Relaxed structures: MgAg

In MgAg, a fraction x of the Mg atoms was replaced by Li. Every composition used one cell of 6 atoms with 3 of these sites, and the atoms and the lattice relaxed.

MgAg (R-3m), relaxed in r2SCAN (VASP):
{"group": "R-3m", "cell": {"a": 4.662, "c": 5.72}, "sites": [["Ag", "3a", 0, 0, 0], ["Mg", "3b", 0, 0, 0.5]]}

MgAg (R-3m), relaxed in LDA (SIESTA):
{"group": "R-3m", "cell": {"a": 4.585, "c": 5.624}, "sites": [["Ag", "3a", 0, 0, 0], ["Mg", "3b", 0, 0, 0.5]]}

LiMg2Ag3 (P-3m1), relaxed in r2SCAN (VASP):
{"group": "P-3m1", "cell": {"a": 4.594, "c": 5.668}, "sites": [["Ag", "1a", 0, 0, 0], ["Ag", "2d", "1/3", "2/3", 0.6601], ["Li", "1b", 0, 0, 0.5], ["Mg", "2d", "1/3", "2/3", 0.1683]]}

LiAg (R-3m), relaxed in PBE (VASP):
{"group": "R-3m", "cell": {"a": 4.492, "c": 5.5}, "sites": [["Ag", "3a", 0, 0, 0], ["Li", "3b", 0, 0, 0.5]]}
